Relaxed structures: Li6WO6

In Li6WO6, every W atom was replaced by Mo or Te. Each began in the structure of Li6WO6, and the atoms and the lattice relaxed within its symmetry.

Li6WO6 (R-3), relaxed in PBE (VASP):
{"group": "R-3", "cell": {"a": 5.742, "c": 13.703}, "sites": [["Li", "18f", 0.0194, 0.4049, 0.8952], ["O", "18f", 0.017, 0.2852, 0.0819], ["W", "3a", 0, 0, 0]]}
